Relaxed structures: LaIr3Si2

Hydrostatic pressure was applied to LaIr3Si2. The atoms and the lattice relaxed at each pressure.

LaIr3Si2 (P6/mmm), unstable to distortion according to a learned potential, relaxed in r2SCAN (our DFT code):
{"group": "P6/mmm", "cell": {"a": 5.633, "c": 3.666}, "sites": [["Ir", "3g", 0, 0.5, 0.5], ["La", "1a", 0, 0, 0], ["Si", "2c", "1/3", "2/3", 0]]}

LaIr3Si2 (P6/mmm), at 2.5 GPa, relaxed in r2SCAN (our DFT code):
{"group": "P6/mmm", "cell": {"a": 5.609, "c": 3.655}, "sites": [["Ir", "3g", 0, 0.5, 0.5], ["La", "1a", 0, 0, 0], ["Si", "2c", "1/3", "2/3", 0]]}

LaIr3Si2 (P6/mmm), at 2.5 GPa, relaxed in PBEsol (VASP):
{"group": "P6/mmm", "cell": {"a": 5.564, "c": 3.667}, "sites": [["Ir", "3g", 0, 0.5, 0.5], ["La", "1a", 0, 0, 0], ["Si", "2c", "1/3", "2/3", 0]]}

LaIr3Si2 (P6/mmm), at 5 GPa, relaxed in r2SCAN (our DFT code):
{"group": "P6/mmm", "cell": {"a": 5.586, "c": 3.645}, "sites": [["Ir", "3g", 0, 0.5, 0.5], ["La", "1a", 0, 0, 0], ["Si", "2c", "1/3", "2/3", 0]]}

LaIr3Si2 (P6/mmm), at 5 GPa, relaxed in PBEsol (VASP):
{"group": "P6/mmm", "cell": {"a": 5.542, "c": 3.656}, "sites": [["Ir", "3g", 0, 0.5, 0.5], ["La", "1a", 0, 0, 0], ["Si", "2c", "1/3", "2/3", 0]]}

LaIr3Si2 (P6/mmm), at 7.5 GPa, relaxed in r2SCAN (our DFT code):
{"group": "P6/mmm", "cell": {"a": 5.565, "c": 3.635}, "sites": [["Ir", "3g", 0, 0.5, 0.5], ["La", "1a", 0, 0, 0], ["Si", "2c", "1/3", "2/3", 0]]}

LaIr3Si2 (P6/mmm), at 7.5 GPa, relaxed in PBEsol (VASP):
{"group": "P6/mmm", "cell": {"a": 5.521, "c": 3.646}, "sites": [["Ir", "3g", 0, 0.5, 0.5], ["La", "1a", 0, 0, 0], ["Si", "2c", "1/3", "2/3", 0]]}
